Relaxed structures: Si

In pure Si, every Si atom was replaced by C or Ge. Each began in the structure of Si, and the atoms and the lattice relaxed within its symmetry.

C (Cmcm), relaxed in PBE:
{"group": "Cmcm", "cell": {"a": 2.515, "b": 7.051, "c": 8.368}, "sites": [["C", "8f", 0, 0.0295, 0.5902], ["C", "8f", 0, 0.2411, 0.5546], ["C", "8f", 0, 0.4309, 0.6575]]}

Ge (Cmcm), relaxed in PBE:
{"group": "Cmcm", "cell": {"a": 4.074, "b": 11.307, "c": 13.418}, "sites": [["Ge", "8f", 0, 0.0288, 0.5907], ["Ge", "8f", 0, 0.2435, 0.5546], ["Ge", "8f", 0, 0.4297, 0.6573]]}
